Relaxed structures: Ta2AlC

In Ta2AlC, one C atom in 8 was replaced by N or Si. All runs used one cell of 32 atoms, in which the atoms and the lattice relaxed.

N substituting for C in Ta2AlC (P63/mmc), 1 in 8, relaxed in r2SCAN:
{"group": "P-3m1", "cell": {"a": 6.137, "c": 13.943}, "sites": [["Al", "2d", "1/3", "2/3", 0.7503], ["Al", "6i", 0.1664, 0.3328, 0.2499], ["C", "1b", 0, 0, 0.5], ["C", "3e", 0, 0.5, 0], ["C", "3f", 0, 0.5, 0.5], ["N", "1a", 0, 0, 0], ["Ta", "2d", "1/3", "2/3", 0.0902], ["Ta", "2d", "1/3", "2/3", 0.4093], ["Ta", "6i", 0.1667, 0.3334, 0.5905], ["Ta", "6i", 0.1672, 0.3343, 0.9096]]}

N substituting for C in Ta2AlC (P63/mmc), 1 in 8, relaxed in PBEsol:
{"group": "P-3m1", "cell": {"a": 6.125, "c": 13.854}, "sites": [["Al", "2d", "1/3", "2/3", 0.7504], ["Al", "6i", 0.1664, 0.3328, 0.2498], ["C", "1b", 0, 0, 0.5], ["C", "3e", 0, 0.5, 0], ["C", "3f", 0, 0.5, 0.5], ["N", "1a", 0, 0, 0], ["Ta", "2d", "1/3", "2/3", 0.0898], ["Ta", "2d", "1/3", "2/3", 0.4097], ["Ta", "6i", 0.1667, 0.3334, 0.5901], ["Ta", "6i", 0.167, 0.3339, 0.9103]]}

N substituting for C in Ta2AlC (P63/mmc), 1 in 8, relaxed in HSE06:
{"group": "P-3m1", "cell": {"a": 6.14, "c": 13.877}, "sites": [["Al", "2d", "1/3", "2/3", 0.7504], ["Al", "6i", 0.1663, 0.3326, 0.2497], ["C", "1b", 0, 0, 0.5], ["C", "3e", 0, 0.5, 0], ["C", "3f", 0, 0.5, 0.5], ["N", "1a", 0, 0, 0], ["Ta", "2d", "1/3", "2/3", 0.0897], ["Ta", "2d", "1/3", "2/3", 0.4097], ["Ta", "6i", 0.1667, 0.3334, 0.5901], ["Ta", "6i", 0.1671, 0.3341, 0.9103]]}

Si substituting for C in Ta2AlC (P63/mmc), 1 in 8, relaxed in r2SCAN:
{"group": "P-3m1", "cell": {"a": 6.234, "c": 13.957}, "sites": [["Al", "2d", "1/3", "2/3", 0.7447], ["Al", "6i", 0.1702, 0.3405, 0.252], ["C", "1b", 0, 0, 0.5], ["C", "3e", 0, 0.5, 0], ["C", "3f", 0, 0.5, 0.5], ["Si", "1a", 0, 0, 0], ["Ta", "2d", "1/3", "2/3", 0.0882], ["Ta", "2d", "1/3", "2/3", 0.4119], ["Ta", "6i", 0.1663, 0.3326, 0.5892], ["Ta", "6i", 0.1763, 0.3526, 0.9027]]}

Si substituting for C in Ta2AlC (P63/mmc), 1 in 8, relaxed in PBEsol:
{"group": "P-3m1", "cell": {"a": 6.218, "c": 13.887}, "sites": [["Al", "2d", "1/3", "2/3", 0.7443], ["Al", "6i", 0.1698, 0.3396, 0.252], ["C", "1b", 0, 0, 0.5], ["C", "3e", 0, 0.5, 0], ["C", "3f", 0, 0.5, 0.5], ["Si", "1a", 0, 0, 0], ["Ta", "2d", "1/3", "2/3", 0.088], ["Ta", "2d", "1/3", "2/3", 0.4124], ["Ta", "6i", 0.1663, 0.3326, 0.5885], ["Ta", "6i", 0.1768, 0.3536, 0.9029]]}

Si substituting for C in Ta2AlC (P63/mmc), 1 in 8, relaxed in HSE06:
{"group": "P-3m1", "cell": {"a": 6.232, "c": 13.913}, "sites": [["Al", "2d", "1/3", "2/3", 0.7448], ["Al", "6i", 0.17, 0.34, 0.252], ["C", "1b", 0, 0, 0.5], ["C", "3e", 0, 0.5, 0], ["C", "3f", 0, 0.5, 0.5], ["Si", "1a", 0, 0, 0], ["Ta", "2d", "1/3", "2/3", 0.0878], ["Ta", "2d", "1/3", "2/3", 0.4123], ["Ta", "6i", 0.1663, 0.3327, 0.5887], ["Ta", "6i", 0.1764, 0.3528, 0.9031]]}
